Crystal record: TaWAl4 (Cmmm)

TaWAl4 was derived from TaWSi4 (Cmmm; itself made from WSi2 by substitution) by replacing Si by Al.

Method
The geometry is from PBEsol (GPAW, 500 eV cutoff) under symmetry constraints. Values from the machine-learned potential PET-OMAD-S follow a separate relaxation.

Computing times, on virtual CPUs of a shared server
Method | k-points | One run
PBEsol (GPAW) | 9×9×8 | 2.1 min on 2 CPUs
PET-OMAD-S | n/a | under 1 s on 1 CPU
One run is the wall time to compute the 6-atom cell from scratch, at fixed geometry with those k-points, plus any analysis of its bands, orbitals and charges, which differs between methods.

A machine-learned potential finds that this structure, once disturbed, distorts and gains at least 88 meV per atom. The density of states is a broadened average over interpolated bands, and can be 20% or more from the value at the Fermi level itself.

Structure
The crystal is orthorhombic (Cmmm). Its primitive cell in fractional coordinates:
a, b, c = 5.157, 5.157, 4.489 Å; α, β, γ = 90°, 90°, 128.28°
Al 0.3331 0.6669 0
Al 0.6669 0.3331 0
Al 0.8326 0.1674 0.5
Al 0.1674 0.8326 0.5
Ta 0 0 0
W 0.5 0.5 0.5

Stability
At 0 K, PET-OMAD-S finds it unstable against strain.

Properties
Method | Formation energy (eV/atom) | Volume per atom (Å³) | Density of states at E_F (states/eV per atom)
PBEsol | 0.020 | 15.62 | 0.82
PET-OMAD-S | −0.040 | 15.50 | n/a

It has no band gap in PBEsol, and the states at the Fermi level are mainly Ta d and W d.